Relaxed structures: CaCl2

The outermost plane of Ca on both faces of a (001) film of CaCl2 was replaced by Mg, Sr or Ba. The film has 15 atoms in its cell. They relaxed, at the in-plane lattice that an earlier step gave it.

A (001) film of CaCl2, about 10 Å thick, relaxed in PBEsol (Quantum ESPRESSO):
15
Lattice="6.1759 0 0 0 6.4117 0 0 0 21.2386" pbc="T T F"
Cl 4.801 1.264 6.425
Cl 1.375 5.148 6.425
Ca 3.088 3.206 6.728
Ca 0 0 8.424
Cl 1.689 2.087 8.615
Cl 4.487 4.325 8.615
Cl 4.844 1.108 10.619
Ca 3.088 3.206 10.619
Cl 1.332 5.304 10.619
Cl 1.689 2.087 12.623
Cl 4.487 4.325 12.623
Ca 0 0 12.815
Ca 3.088 3.206 14.51
Cl 4.801 1.264 14.813
Cl 1.375 5.148 14.813

A (001) film of CaCl2, about 10 Å thick, relaxed in LDA (SIESTA):
15
Lattice="6.1759 0 0 0 6.4117 0 0 0 21.2386" pbc="T T F"
Cl 4.71 1.192 6.569
Cl 1.466 5.22 6.569
Ca 3.088 3.206 6.844
Ca 0 0 8.496
Cl 1.562 2.199 8.677
Cl 4.614 4.213 8.677
Cl 4.748 1.025 10.619
Ca 3.088 3.206 10.619
Cl 1.427 5.387 10.619
Cl 1.562 2.199 12.562
Cl 4.614 4.213 12.562
Ca 0 0 12.742
Ca 3.088 3.206 14.395
Cl 4.71 1.192 14.669
Cl 1.466 5.22 14.669

A (001) film of CaCl2, about 10 Å thick, with Mg for the outermost Ca, relaxed in PBEsol (Quantum ESPRESSO):
15
Lattice="6.1759 0 0 0 6.4117 0 0 0 21.3864" pbc="T T F"
Cl 4.613 1.483 6.621
Cl 1.563 4.929 6.621
Mg 3.088 3.206 7.127
Ca 0 0 8.456
Cl 1.711 2.054 8.7
Cl 4.465 4.357 8.7
Cl 4.89 1.125 10.693
Ca 3.088 3.206 10.693
Cl 1.286 5.286 10.693
Cl 1.711 2.054 12.686
Cl 4.465 4.357 12.686
Ca 0 0 12.93
Mg 3.088 3.206 14.26
Cl 4.613 1.483 14.765
Cl 1.563 4.929 14.765

A (001) film of CaCl2, about 10 Å thick, with Mg for the outermost Ca, relaxed in LDA (SIESTA):
15
Lattice="6.1759 0 0 0 6.4117 0 0 0 21.3864" pbc="T T F"
Cl 4.535 1.388 6.749
Cl 1.641 5.024 6.749
Mg 3.088 3.206 7.204
Ca 0 0 8.526
Cl 1.587 2.162 8.759
Cl 4.589 4.249 8.759
Cl 4.809 1.053 10.693
Ca 3.088 3.206 10.693
Cl 1.367 5.359 10.693
Cl 1.587 2.162 12.627
Cl 4.589 4.249 12.627
Ca 0 0 12.86
Mg 3.088 3.206 14.182
Cl 4.535 1.388 14.637
Cl 1.641 5.024 14.637

A (001) film of CaCl2, about 10 Å thick, with Sr for the outermost Ca, relaxed in PBEsol (Quantum ESPRESSO):
15
Lattice="6.1759 0 0 0 6.4117 0 0 0 21.3864" pbc="T T F"
Cl 4.857 1.119 6.415
Cl 1.318 5.293 6.415
Sr 3.088 3.206 6.632
Ca 0 0 8.515
Cl 1.634 2.132 8.702
Cl 4.542 4.28 8.702
Cl 4.798 1.071 10.693
Ca 3.088 3.206 10.693
Cl 1.377 5.34 10.693
Cl 1.634 2.132 12.684
Cl 4.542 4.28 12.684
Ca 0 0 12.871
Sr 3.088 3.206 14.755
Cl 4.857 1.119 14.972
Cl 1.318 5.293 14.972

A (001) film of CaCl2, about 10 Å thick, with Sr for the outermost Ca, relaxed in LDA (SIESTA):
15
Lattice="6.1759 0 0 0 6.4117 0 0 0 21.3864" pbc="T T F"
Cl 4.771 1.042 6.555
Cl 1.405 5.37 6.555
Sr 3.088 3.206 6.75
Ca 0 0 8.588
Cl 1.517 2.229 8.769
Cl 4.659 4.182 8.769
Cl 4.708 0.998 10.693
Ca 3.088 3.206 10.693
Cl 1.468 5.414 10.693
Cl 1.517 2.229 12.617
Cl 4.659 4.182 12.617
Ca 0 0 12.798
Sr 3.088 3.206 14.636
Cl 4.771 1.042 14.832
Cl 1.405 5.37 14.832

A (001) film of CaCl2, about 10 Å thick, with Ba for the outermost Ca, relaxed in PBEsol (Quantum ESPRESSO):
15
Lattice="6.1759 0 0 0 6.4117 0 0 0 21.3864" pbc="T T F"
Cl 4.778 0.866 6.397
Cl 1.398 5.546 6.397
Ba 3.088 3.206 6.455
Ca 0 0 8.549
Cl 1.544 2.22 8.718
Cl 4.632 4.192 8.718
Cl 4.729 1.01 10.693
Ca 3.088 3.206 10.693
Cl 1.447 5.402 10.693
Cl 1.544 2.22 12.668
Cl 4.632 4.192 12.668
Ca 0 0 12.838
Ba 3.088 3.206 14.931
Cl 4.778 0.866 14.989
Cl 1.398 5.546 14.989

A (001) film of CaCl2, about 10 Å thick, with Ba for the outermost Ca, relaxed in LDA (SIESTA):
15
Lattice="6.1759 0 0 0 6.4117 0 0 0 21.3864" pbc="T T F"
Cl 4.738 0.835 6.521
Cl 1.438 5.577 6.521
Ba 3.088 3.206 6.576
Ca 0 0 8.611
Cl 1.476 2.268 8.779
Cl 4.699 4.143 8.779
Cl 4.674 0.973 10.693
Ca 3.088 3.206 10.693
Cl 1.502 5.438 10.693
Cl 1.476 2.268 12.607
Cl 4.699 4.143 12.607
Ca 0 0 12.776
Ba 3.088 3.206 14.811
Cl 4.738 0.835 14.866
Cl 1.438 5.577 14.866
